Relaxed structures: AuZn

In AuZn, every Zn atom was replaced by Mg or Mn. Each began in the structure of AuZn, and the atoms and the lattice relaxed within its symmetry.

AuZn (Pm-3m), relaxed in PW91 (VASP):
{"group": "Pm-3m", "cell": {"a": 3.193}, "sites": [["Au", "1a", 0, 0, 0], ["Zn", "1b", 0.5, 0.5, 0.5]]}

AuZn (Pm-3m), relaxed in MS2 (GPAW):
{"group": "Pm-3m", "cell": {"a": 3.125}, "sites": [["Au", "1a", 0, 0, 0], ["Zn", "1b", 0.5, 0.5, 0.5]]}

AuMg (Pm-3m), relaxed in MS2 (GPAW):
{"group": "Pm-3m", "cell": {"a": 3.261}, "sites": [["Au", "1a", 0, 0, 0], ["Mg", "1b", 0.5, 0.5, 0.5]]}

AuMg (Pm-3m), relaxed in PBE (CP2K):
{"group": "Pm-3m", "cell": {"a": 3.316}, "sites": [["Au", "1a", 0, 0, 0], ["Mg", "1b", 0.5, 0.5, 0.5]]}

AuMn (Pm-3m), spin-polarized, not the ground state, relaxed in PW91 (VASP):
{"group": "Pm-3m", "cell": {"a": 3.213}, "sites": [["Au", "1a", 0, 0, 0], ["Mn", "1b", 0.5, 0.5, 0.5]]}

AuMn (Pm-3m), spin-polarized, not the ground state, relaxed in MS2 (GPAW):
{"group": "Pm-3m", "cell": {"a": 3.189}, "sites": [["Au", "1a", 0, 0, 0], ["Mn", "1b", 0.5, 0.5, 0.5]]}

AuMn (Pm-3m), spin-polarized, not the ground state, relaxed in PBE (CP2K):
{"group": "Pm-3m", "cell": {"a": 3.228}, "sites": [["Au", "1a", 0, 0, 0], ["Mn", "1b", 0.5, 0.5, 0.5]]}

AuMn (Pm-3m), held on the lattice of AuZn, spin-polarized, relaxed in PBEsol (Quantum ESPRESSO):
{"group": "Pm-3m", "cell": {"a": 3.124}, "sites": [["Au", "1a", 0, 0, 0], ["Mn", "1b", 0.5, 0.5, 0.5]]}

AuMn (Pm-3m), held on the lattice of AuZn, spin-polarized, relaxed in MS2 (GPAW):
{"group": "Pm-3m", "cell": {"a": 3.125}, "sites": [["Au", "1a", 0, 0, 0], ["Mn", "1b", 0.5, 0.5, 0.5]]}

AuMn (Pm-3m), held on the lattice of AuZn, spin-polarized, relaxed in PBE (CP2K):
{"group": "Pm-3m", "cell": {"a": 3.186}, "sites": [["Au", "1a", 0, 0, 0], ["Mn", "1b", 0.5, 0.5, 0.5]]}
